Relaxed structures: GaInAsSb

The amount of Ge in GaInAsSb was varied, by putting it in place of one Ga atom in cells of 32 and 16 atoms. In each cell the atoms and the lattice relaxed.

Ge substituting for Ga in GaInAsSb (Pmm2), 12.5% Ge, relaxed in PBE (VASP):
{"group": "Fmm2", "cell": {"a": 17.465, "b": 17.653, "c": 12.496}, "sites": [["As", "8d", 0.1244, 0, 0.6178], ["As", "8d", 0.1254, 0, 0.1157], ["As", "16e", 0.1253, 0.2495, 0.1174], ["Ga", "4a", 0, 0, 0.0073], ["Ga", "8b", 0.25, 0.25, 0.0073], ["Ga", "8c", 0, 0.2495, 0.0107], ["Ga", "8d", 0.2499, 0, 0.5053], ["Ge", "4a", 0, 0, 0.5063], ["In", "16e", 0.1239, 0.1263, 0.7415], ["In", "16e", 0.1263, 0.1239, 0.2402], ["Sb", "8c", 0, 0.1256, 0.8856], ["Sb", "8c", 0, 0.1262, 0.3839], ["Sb", "16e", 0.2497, 0.1251, 0.8841]]}

Ge substituting for Ga in GaInAsSb (Pmm2), 25% Ge, relaxed in PBE (VASP):
16
Lattice="-8.7973 0 0 4.3986 4.4107 6.2438 -4.3986 4.4107 -6.2438" pbc="T T T"
Sb -10.997 4.386 -4.583
Sb -6.598 4.416 -4.561
Ga -6.598 2.205 -3.038
Ga -2.199 2.205 -2.993
Ga -6.598 6.616 -3.024
Ge -2.199 6.616 -3.019
As -8.789 2.205 -1.675
As -4.407 2.205 -1.675
As -8.777 6.616 -1.653
As -4.419 6.616 -1.653
In -8.817 4.392 -0.112
In -4.379 4.392 -0.112
Sb -6.598 4.435 1.661
Sb -2.199 4.405 1.683
In -4.418 4.429 6.132
In 0.02 4.429 6.132
